Trigonal ZrReS2Te2 from first principles

ZrReS2Te2 was modelled from ZrMoS2Te2 (P3m1; itself made from MoS2 by substitution) by replacing Mo by Re.

r2SCAN+rVV10: meta-GGA DFT (our DFT code), gave the structure
HSE06: hybrid DFT (our DFT code), at the r2SCAN+rVV10 geometry
rVV10: plane-wave DFT (our DFT code), relaxed for itself
SCAN+rVV10: meta-GGA DFT (VASP), relaxed for itself

Computing times, on virtual CPUs of a shared AMD EPYC server
Method | k-points | One run
r2SCAN+rVV10 (our DFT code) | 12×12×3 | 62 s on 1 CPU
r2SCAN+rVV10 (VASP) | 12×12×3 | not given
rVV10 (our DFT code) | 12×12×3 | 40 s on 1 CPU
r2SCAN (GPAW) | 12×12×3 | not given
SCAN+rVV10 (VASP) | 12×12×3 | not given
HSE06 (our DFT code) | 10×10×3 | 2 min on 6 CPUs
One run is the wall time to compute the 6-atom cell from scratch, at fixed geometry with those k-points, plus any analysis of its bands, orbitals and charges, which differs between methods.

A machine-learned potential finds that this structure, once disturbed, distorts and gains at least 26 meV per atom. The formation energy's elemental references include the S8 molecule. HSE06 tends to make a metal's bands too wide and its moments too large, so a GGA is often nearer to measurement. SCAN+rVV10 is the meta-GGA SCAN with nonlocal correlation for dispersion forces. The density of states is a broadened average over interpolated bands, and can be 20% or more from the value at the Fermi level itself.

The crystal is trigonal (P3m1). Its primitive cell in POSCAR format:
ZrReS2Te2
1.0
3.5826 0 0
-1.7913 3.1027 0
0 0 12.9135
S Zr Re Te
2 1 1 2
Direct
0 0 0.8917
0.6667 0.3333 0.1235
0.6667 0.3333 0.7797
0 0 0.2239
0 0 0.6226
0.6667 0.3333 0.3586

At 0 K, r2SCAN+rVV10 finds no imaginary vibration at the zone centre.

Property | r2SCAN+rVV10 | HSE06 | rVV10 | SCAN+rVV10
Formation energy (eV/atom) | −0.651 | n/a | −0.540 | −0.593
Volume per atom (Å³) | 23.92 | n/a | 24.55 | 23.79
Bulk modulus (GPa) | n/a | n/a | 43 | n/a
Density of states at E_F (states/eV per atom) | 0.53 | 0.32 | 0.67 | 0.49
Shear modulus (GPa) | n/a | n/a | 12 | n/a
Highest phonon at Γ (cm⁻¹) | 357 | n/a | 334 | n/a

It has no band gap in r2SCAN+rVV10, and the states at the Fermi level are mainly Re d and Zr d. It has none in HSE06 either.